Computed properties of CoIrNi2Ge4 (Pm)

This crystal was built from CoPdNi2Ge4 (Pm; itself made from NiGe by substitution) by replacing Pd by Ir.

Method
We optimised the atoms and lattice with plane-wave PBEsol in VASP, keeping the symmetry. For comparison we relaxed it with the machine-learned potential MACE-MPA-0.

Computing times, on virtual CPUs of a shared server
Method | k-points | One run
PBEsol (VASP) | 7×11×6 | 1.8 min on 4 CPUs
MACE-MPA-0 | n/a | under 1 s on 1 CPU
One run is the wall time to compute the 8-atom cell from scratch, at fixed geometry with those k-points, plus any analysis of its bands, orbitals and charges, which differs between methods.

The density of states is a broadened average over interpolated bands, and can be 20% or more from the value at the Fermi level itself. The properties listed below are for a state with no moment on Co or Ni.

Structure
The crystal is monoclinic (Pm). Its primitive cell in fractional coordinates:
a, b, c = 5.313, 3.479, 5.915 Å; α, β, γ = 90°, 89.98°, 90°
Co 0.4942 0.5 0.3017
Ni 0.5096 0 0.6944
Ni 0.0019 0 0.8068
Ge 0.6774 0 0.0849
Ge 0.3145 0.5 0.9075
Ge 0.203 0 0.4214
Ge 0.8052 0.5 0.5873
Ir 0.9942 0.5 0.196

Properties
Property | PBEsol | MACE-MPA-0
Formation energy (eV/atom) | −0.356 | −0.294
Volume per atom (Å³) | 13.67 | 14.22
Bulk modulus (GPa) | n/a | 139
Density of states at E_F (states/eV per atom) | 0.33 | n/a

It has no band gap in PBEsol.

Stability
At 0 K, MACE-MPA-0 finds no imaginary vibration in a supercell of 32 atoms.